Crystal record: PdAsP (Cc)

This crystal was built from PdAs2 (C2/c; itself made from PdP2 by substitution) by replacing 50% of the As by P in an ordered pattern.

We optimised the atoms and lattice with plane-wave LDA in our DFT code, keeping the symmetry. We then ran G0W0@PBE (ABINIT) on the result. For comparison we relaxed it with the machine-learned potential PET-OMat-S.

Computing times, on virtual CPUs of a shared Intel Xeon (Granite Rapids) server
Method | k-points | One run
LDA (our DFT code) | 6×6×5 | 59 s on 1 CPU
r2SCAN (GPAW) | 6×6×5 | not given
HSE06 (VASP) | 3×3×3 | not given
G0W0@PBE (ABINIT) | 3×3×2 | not given
PET-OMat-S | n/a | under 1 s on 1 CPU
One run is the wall time to compute the 6-atom cell from scratch, at fixed geometry with those k-points, plus any analysis of its bands, orbitals and charges, which differs between methods.

The G0W0@PBE k-mesh misses a band edge, which was reached by a step of 0.51 eV along the LDA bands. The formation energy's elemental references include orthorhombic P.

Band gap (eV): LDA gives 0.46, G0W0@PBE gives 0.75
Formation energy (eV/atom): LDA gives −0.381, PET-OMat-S gives −0.335
Volume per atom (Å³): LDA gives 17.44, PET-OMat-S gives 18.92
Bulk modulus (GPa): LDA gives 112, PET-OMat-S gives 91

In LDA the gap is indirect; the valence edge is mainly Pd d, P p and As p; the conduction edge is mainly Pd d, P p and As p. The hybrid HSE06 in the program VASP disagrees on the band gap, giving 1.17 eV.

At 0 K, LDA finds no imaginary vibration at the zone centre. Its LDA energy of mixing from PdAs2 and PdP2 in the C2/c structure is +21 meV/atom.

The crystal is monoclinic (Cc). Its primitive cell in JSON:
{"lattice_angstrom": [[3.4194, -2.9944, -0.0149], [3.4194, 2.9944, -0.0149], [-3.0901, 0.0, 5.1236]], "species": ["P", "P", "As", "As", "Pd", "Pd"], "fractional": [[0.081, 0.3126, 0.3336], [0.3126, 0.081, 0.8336], [0.6853, 0.9221, 0.1626], [0.9221, 0.6853, 0.6626], [0.488, 0.011, 0.5038], [0.011, 0.488, 0.0038]]}